Relaxed structures: PdTe

One point defect at a time was put into PdTe: Pd vacancy; Pd interstitial. The perfect cell has 32 atoms. Its lattice was held, and the atoms relaxed.

PdTe (P63/mmc), relaxed in PBEsol (Quantum ESPRESSO):
{"group": "P6_3/mmc", "cell": {"a": 4.177, "c": 5.623}, "sites": [["Pd", "2a", 0, 0, 0], ["Te", "2d", "1/3", "2/3", 0.75]]}

A neutral Pd vacancy in PdTe (P63/mmc), 32-atom cell, relaxed in PBEsol (Quantum ESPRESSO):
{"group": "P-3m1", "cell": {"a": 8.353, "c": 11.246}, "sites": [["Pd", "1b", 0, 0, 0.5], ["Pd", "2c", 0, 0, 0.2406], ["Pd", "3e", 0, 0.5, 0], ["Pd", "3f", 0, 0.5, 0.5], ["Pd", "6i", 0.0077, 0.5039, 0.25], ["Te", "2d", "1/3", "2/3", 0.3825], ["Te", "2d", "1/3", "2/3", 0.8747], ["Te", "6i", 0.1659, 0.3318, 0.629], ["Te", "6i", 0.1664, 0.3328, 0.1251]]}

A neutral Pd interstitial in PdTe (P63/mmc), 32-atom cell, relaxed in PBEsol (Quantum ESPRESSO):
{"group": "P3m1", "cell": {"a": 8.353, "c": 11.246}, "sites": [["Pd", "1a", 0, 0, 0.3739], ["Pd", "1b", "1/3", "2/3", 0.2361], ["Pd", "1b", "1/3", "2/3", 0.5119], ["Pd", "1b", "1/3", "2/3", 0.7529], ["Pd", "1b", "1/3", "2/3", 0.9951], ["Pd", "3d", 0.3336, 0.1668, 0.9984], ["Pd", "3d", 0.3337, 0.1668, 0.7496], ["Pd", "3d", 0.3414, 0.1707, 0.4999], ["Pd", "3d", 0.3416, 0.1708, 0.2481], ["Te", "1a", 0, 0, 0.121], ["Te", "1a", 0, 0, 0.6269], ["Te", "1c", "2/3", "1/3", 0.3741], ["Te", "1c", "2/3", "1/3", 0.874], ["Te", "3d", 0.1661, 0.3322, 0.874], ["Te", "3d", 0.1798, 0.3597, 0.374], ["Te", "3d", 0.5018, 0.0037, 0.6288], ["Te", "3d", 0.5018, 0.0037, 0.1192]]}
